Relaxed structures: CdZn3Se2Te2

Biaxial strain was applied to CdZn3Se2Te2 in the (010) plane. Positive strain is tensile. Indices refer to the conventional cell of the ordered crystal (Pm). The atoms and the rest of the lattice relaxed, so that the only stress is the imposed one.

CdZn3Se2Te2 (Pm), relaxed in HSE06 (our DFT code):
{"group": "Pm", "cell": {"a": 7.384, "b": 4.266, "c": 7.411, "beta": 109.64}, "sites": [["Cd", "1a", 0.265, 0, 0.7564], ["Se", "1a", 0.3779, 0, 0.1399], ["Se", "1b", 0.3834, 0.5, 0.6131], ["Te", "1a", 0.8631, 0, 0.6208], ["Te", "1b", 0.8753, 0.5, 0.1248], ["Zn", "1a", 0.7346, 0, 0.2443], ["Zn", "1b", 0.2643, 0.5, 0.2549], ["Zn", "1b", 0.7363, 0.5, 0.7458]]}

CdZn3Se2Te2 (Pm), relaxed in r2SCAN (our DFT code):
{"group": "Pm", "cell": {"a": 7.347, "b": 4.247, "c": 7.381, "beta": 109.65}, "sites": [["Cd", "1a", 0.2661, 0, 0.7573], ["Se", "1a", 0.378, 0, 0.1413], ["Se", "1b", 0.384, 0.5, 0.6118], ["Te", "1a", 0.8627, 0, 0.6205], ["Te", "1b", 0.8745, 0.5, 0.1244], ["Zn", "1a", 0.7346, 0, 0.2445], ["Zn", "1b", 0.2636, 0.5, 0.2546], ["Zn", "1b", 0.7365, 0.5, 0.7456]]}

CdZn3Se2Te2 (Pm), relaxed in SOGGA (VASP):
{"group": "Pm", "cell": {"a": 7.268, "b": 4.203, "c": 7.3, "beta": 109.61}, "sites": [["Cd", "1a", 0.2658, 0, 0.7577], ["Se", "1a", 0.3777, 0, 0.1414], ["Se", "1b", 0.3836, 0.5, 0.612], ["Te", "1a", 0.8628, 0, 0.6203], ["Te", "1b", 0.8752, 0.5, 0.1246], ["Zn", "1a", 0.7346, 0, 0.2438], ["Zn", "1b", 0.2634, 0.5, 0.2542], ["Zn", "1b", 0.7368, 0.5, 0.7461]]}

CdZn3Se2Te2 (Pm), -1.2% biaxial strain in the (010) plane, relaxed in HSE06 (our DFT code):
{"group": "Pm", "cell": {"a": 7.296, "b": 4.306, "c": 7.322, "beta": 109.64}, "sites": [["Cd", "1a", 0.2673, 0, 0.7555], ["Se", "1a", 0.3763, 0, 0.1406], ["Se", "1b", 0.3825, 0.5, 0.6135], ["Te", "1a", 0.8629, 0, 0.6222], ["Te", "1b", 0.8741, 0.5, 0.126], ["Zn", "1a", 0.7349, 0, 0.2435], ["Zn", "1b", 0.2642, 0.5, 0.2535], ["Zn", "1b", 0.7378, 0.5, 0.7451]]}

CdZn3Se2Te2 (Pm), -1.2% biaxial strain in the (010) plane, relaxed in PBEsol (our DFT code):
{"group": "Pm", "cell": {"a": 7.205, "b": 4.259, "c": 7.233, "beta": 109.61}, "sites": [["Cd", "1a", 0.2679, 0, 0.756], ["Se", "1a", 0.3761, 0, 0.1416], ["Se", "1b", 0.3827, 0.5, 0.6127], ["Te", "1a", 0.8625, 0, 0.6221], ["Te", "1b", 0.874, 0.5, 0.1262], ["Zn", "1a", 0.735, 0, 0.2433], ["Zn", "1b", 0.2637, 0.5, 0.2527], ["Zn", "1b", 0.7382, 0.5, 0.7454]]}

CdZn3Se2Te2 (Pm), -1.2% biaxial strain in the (010) plane, relaxed in r2SCAN (our DFT code):
{"group": "Pm", "cell": {"a": 7.259, "b": 4.288, "c": 7.292, "beta": 109.65}, "sites": [["Cd", "1a", 0.2687, 0, 0.7563], ["Se", "1a", 0.3762, 0, 0.142], ["Se", "1b", 0.3832, 0.5, 0.6121], ["Te", "1a", 0.8627, 0, 0.6221], ["Te", "1b", 0.8731, 0.5, 0.1257], ["Zn", "1a", 0.7347, 0, 0.2439], ["Zn", "1b", 0.2632, 0.5, 0.253], ["Zn", "1b", 0.7382, 0.5, 0.745]]}

CdZn3Se2Te2 (Pm), -1.2% biaxial strain in the (010) plane, relaxed in SOGGA (VASP):
{"group": "Pm", "cell": {"a": 7.181, "b": 4.247, "c": 7.212, "beta": 109.61}, "sites": [["Cd", "1a", 0.2686, 0, 0.7562], ["Se", "1a", 0.3758, 0, 0.142], ["Se", "1b", 0.3827, 0.5, 0.6119], ["Te", "1a", 0.8627, 0, 0.6223], ["Te", "1b", 0.8737, 0.5, 0.1264], ["Zn", "1a", 0.7349, 0, 0.2435], ["Zn", "1b", 0.2632, 0.5, 0.252], ["Zn", "1b", 0.7384, 0.5, 0.7456]]}

CdZn3Se2Te2 (Pm), -2.4% biaxial strain in the (010) plane, relaxed in HSE06 (our DFT code):
{"group": "Pm", "cell": {"a": 7.207, "b": 4.35, "c": 7.233, "beta": 109.64}, "sites": [["Cd", "1a", 0.27, 0, 0.7542], ["Se", "1a", 0.3743, 0, 0.1413], ["Se", "1b", 0.3817, 0.5, 0.6137], ["Te", "1a", 0.8628, 0, 0.624], ["Te", "1b", 0.8725, 0.5, 0.1276], ["Zn", "1a", 0.735, 0, 0.2429], ["Zn", "1b", 0.264, 0.5, 0.2518], ["Zn", "1b", 0.7396, 0.5, 0.7444]]}

CdZn3Se2Te2 (Pm), -2.4% biaxial strain in the (010) plane, relaxed in PBEsol (our DFT code):
{"group": "Pm", "cell": {"a": 7.117, "b": 4.305, "c": 7.146, "beta": 109.61}, "sites": [["Cd", "1a", 0.2712, 0, 0.7546], ["Se", "1a", 0.3738, 0, 0.1424], ["Se", "1b", 0.3821, 0.5, 0.6128], ["Te", "1a", 0.8627, 0, 0.6242], ["Te", "1b", 0.8719, 0.5, 0.1279], ["Zn", "1a", 0.7349, 0, 0.2428], ["Zn", "1b", 0.2632, 0.5, 0.2507], ["Zn", "1b", 0.7403, 0.5, 0.7447]]}

CdZn3Se2Te2 (Pm), -2.4% biaxial strain in the (010) plane, relaxed in r2SCAN (our DFT code):
{"group": "Pm", "cell": {"a": 7.171, "b": 4.333, "c": 7.204, "beta": 109.65}, "sites": [["Cd", "1a", 0.2719, 0, 0.7549], ["Se", "1a", 0.374, 0, 0.1427], ["Se", "1b", 0.3825, 0.5, 0.6123], ["Te", "1a", 0.8628, 0, 0.6241], ["Te", "1b", 0.8712, 0.5, 0.1273], ["Zn", "1a", 0.7346, 0, 0.2434], ["Zn", "1b", 0.2628, 0.5, 0.2511], ["Zn", "1b", 0.7401, 0.5, 0.7443]]}

CdZn3Se2Te2 (Pm), -2.4% biaxial strain in the (010) plane, relaxed in SOGGA (VASP):
{"group": "Pm", "cell": {"a": 7.094, "b": 4.295, "c": 7.124, "beta": 109.61}, "sites": [["Cd", "1a", 0.2717, 0, 0.7548], ["Se", "1a", 0.3734, 0, 0.1429], ["Se", "1b", 0.382, 0.5, 0.6123], ["Te", "1a", 0.8627, 0, 0.6243], ["Te", "1b", 0.8717, 0.5, 0.1281], ["Zn", "1a", 0.7348, 0, 0.2427], ["Zn", "1b", 0.2631, 0.5, 0.2502], ["Zn", "1b", 0.7405, 0.5, 0.7448]]}

CdZn3Se2Te2 (Pm), -3.6% biaxial strain in the (010) plane, relaxed in HSE06 (our DFT code):
{"group": "Pm", "cell": {"a": 7.119, "b": 4.398, "c": 7.144, "beta": 109.64}, "sites": [["Cd", "1a", 0.2732, 0, 0.7525], ["Se", "1a", 0.3718, 0, 0.1419], ["Se", "1b", 0.3812, 0.5, 0.6141], ["Te", "1a", 0.8628, 0, 0.6261], ["Te", "1b", 0.8705, 0.5, 0.1294], ["Zn", "1a", 0.7349, 0, 0.2423], ["Zn", "1b", 0.2638, 0.5, 0.2499], ["Zn", "1b", 0.7418, 0.5, 0.7439]]}

CdZn3Se2Te2 (Pm), -3.6% biaxial strain in the (010) plane, relaxed in PBEsol (our DFT code):
{"group": "Pm", "cell": {"a": 7.03, "b": 4.354, "c": 7.058, "beta": 109.61}, "sites": [["Cd", "1a", 0.2749, 0, 0.7527], ["Se", "1a", 0.3708, 0, 0.1429], ["Se", "1b", 0.3817, 0.5, 0.613], ["Te", "1a", 0.863, 0, 0.6265], ["Te", "1b", 0.8695, 0.5, 0.13], ["Zn", "1a", 0.7344, 0, 0.2422], ["Zn", "1b", 0.2627, 0.5, 0.2485], ["Zn", "1b", 0.7429, 0.5, 0.7442]]}

CdZn3Se2Te2 (Pm), -3.6% biaxial strain in the (010) plane, relaxed in r2SCAN (our DFT code):
{"group": "Pm", "cell": {"a": 7.083, "b": 4.382, "c": 7.115, "beta": 109.65}, "sites": [["Cd", "1a", 0.2755, 0, 0.753], ["Se", "1a", 0.3712, 0, 0.1432], ["Se", "1b", 0.3821, 0.5, 0.6124], ["Te", "1a", 0.8632, 0, 0.6265], ["Te", "1b", 0.869, 0.5, 0.1292], ["Zn", "1a", 0.7342, 0, 0.2429], ["Zn", "1b", 0.2623, 0.5, 0.2489], ["Zn", "1b", 0.7426, 0.5, 0.7438]]}

CdZn3Se2Te2 (Pm), -3.6% biaxial strain in the (010) plane, relaxed in SOGGA (VASP):
{"group": "Pm", "cell": {"a": 7.007, "b": 4.346, "c": 7.037, "beta": 109.61}, "sites": [["Cd", "1a", 0.2759, 0, 0.7529], ["Se", "1a", 0.3701, 0, 0.1434], ["Se", "1b", 0.3817, 0.5, 0.6123], ["Te", "1a", 0.8633, 0, 0.6269], ["Te", "1b", 0.869, 0.5, 0.1302], ["Zn", "1a", 0.7342, 0, 0.2423], ["Zn", "1b", 0.2624, 0.5, 0.2477], ["Zn", "1b", 0.7434, 0.5, 0.7443]]}

CdZn3Se2Te2 (Pm), -3.6% biaxial strain in the (010) plane, other dimensions held, relaxed in HSE06 (our DFT code):
{"group": "Pm", "cell": {"a": 7.119, "b": 4.266, "c": 7.144, "beta": 109.64}, "sites": [["Cd", "1a", 0.2715, 0, 0.7556], ["Se", "1a", 0.3736, 0, 0.142], ["Se", "1b", 0.3816, 0.5, 0.6125], ["Te", "1a", 0.8641, 0, 0.6241], ["Te", "1b", 0.8723, 0.5, 0.1275], ["Zn", "1a", 0.7344, 0, 0.243], ["Zn", "1b", 0.263, 0.5, 0.2506], ["Zn", "1b", 0.7395, 0.5, 0.7447]]}

CdZn3Se2Te2 (Pm), -3.6% biaxial strain in the (010) plane, other dimensions held, relaxed in PBEsol (our DFT code):
{"group": "Pm", "cell": {"a": 7.03, "b": 4.217, "c": 7.058, "beta": 109.61}, "sites": [["Cd", "1a", 0.2736, 0, 0.7568], ["Se", "1a", 0.3731, 0, 0.1435], ["Se", "1b", 0.3818, 0.5, 0.6111], ["Te", "1a", 0.865, 0, 0.6244], ["Te", "1b", 0.8711, 0.5, 0.1272], ["Zn", "1a", 0.7341, 0, 0.2432], ["Zn", "1b", 0.2613, 0.5, 0.2493], ["Zn", "1b", 0.74, 0.5, 0.7444]]}

CdZn3Se2Te2 (Pm), -3.6% biaxial strain in the (010) plane, other dimensions held, relaxed in r2SCAN (our DFT code):
{"group": "Pm", "cell": {"a": 7.083, "b": 4.247, "c": 7.115, "beta": 109.65}, "sites": [["Cd", "1a", 0.274, 0, 0.7569], ["Se", "1a", 0.3732, 0, 0.1436], ["Se", "1b", 0.3824, 0.5, 0.6109], ["Te", "1a", 0.8648, 0, 0.6243], ["Te", "1b", 0.8706, 0.5, 0.1268], ["Zn", "1a", 0.7339, 0, 0.2436], ["Zn", "1b", 0.2611, 0.5, 0.2497], ["Zn", "1b", 0.7401, 0.5, 0.7442]]}

CdZn3Se2Te2 (Pm), -3.6% biaxial strain in the (010) plane, other dimensions held, relaxed in SOGGA (VASP):
{"group": "Pm", "cell": {"a": 7.007, "b": 4.203, "c": 7.037, "beta": 109.61}, "sites": [["Cd", "1a", 0.2738, 0, 0.7574], ["Se", "1a", 0.3734, 0, 0.1443], ["Se", "1b", 0.3811, 0.5, 0.6104], ["Te", "1a", 0.8648, 0, 0.6246], ["Te", "1b", 0.8713, 0.5, 0.1271], ["Zn", "1a", 0.7347, 0, 0.2433], ["Zn", "1b", 0.2614, 0.5, 0.2487], ["Zn", "1b", 0.7394, 0.5, 0.7443]]}
